Relaxed structures: SnSi2O6

In SnSi2O6, every Si atom was replaced by C, Ti or Pb. Each began in the structure of SnSi2O6, and the atoms and the lattice relaxed within its symmetry.

SnSi2O6 (C2), relaxed in WC (SIESTA):
{"group": "C2", "cell": {"a": 8.98, "b": 4.75, "c": 5.615, "beta": 91.1}, "sites": [["O", "4c", 0.0566, 0.6919, 0.2353], ["O", "4c", 0.1578, 0.1956, 0.625], ["O", "4c", 0.2268, 0.1136, 0.0913], ["Si", "4c", 0.225, 0.7759, 0.1561], ["Sn", "2b", 0, 0.4462, 0.5]]}

SnC2O6 (C2), relaxed in WC (SIESTA):
{"group": "C2", "cell": {"a": 8.647, "b": 4.077, "c": 5.029, "beta": 91.04}, "sites": [["C", "4c", 0.2293, 0.7714, 0.146], ["O", "4c", 0.0791, 0.7435, 0.2298], ["O", "4c", 0.1654, 0.1526, 0.6678], ["O", "4c", 0.2482, 0.6177, 0.891], ["Sn", "2b", 0, 0.4299, 0.5]]}

SnTi2O6 (C2), relaxed in PBEsol (VASP):
{"group": "C2", "cell": {"a": 9.821, "b": 5.533, "c": 6.139, "beta": 90.6}, "sites": [["O", "4c", 0.069, 0.6637, 0.2664], ["O", "4c", 0.1451, 0.2617, 0.6195], ["O", "4c", 0.2143, 0.0734, 0.056], ["Sn", "2b", 0, 0.4621, 0.5], ["Ti", "4c", 0.2298, 0.7703, 0.1629]]}

SnTi2O6 (C2), relaxed in WC (SIESTA):
{"group": "C2", "cell": {"a": 9.371, "b": 5.342, "c": 6.015, "beta": 91.17}, "sites": [["O", "4c", 0.0475, 0.6609, 0.2423], ["O", "4c", 0.1597, 0.2361, 0.6016], ["O", "4c", 0.2104, 0.1005, 0.0737], ["Sn", "2b", 0, 0.4506, 0.5], ["Ti", "4c", 0.2206, 0.7773, 0.1604]]}

SnPb2O6 (C2/m), relaxed in WC (SIESTA):
{"group": "C2/m", "cell": {"a": 12.546, "b": 3.55, "c": 5.475, "beta": 109.76}, "sites": [["O", "4i", 0.004, 0, 0.7426], ["O", "4i", 0.1645, 0.5, 0.9656], ["O", "4i", 0.1649, 0.5, 0.4797], ["Pb", "4i", 0.165, 0, 0.1883], ["Sn", "2d", 0, 0.5, 0.5]]}
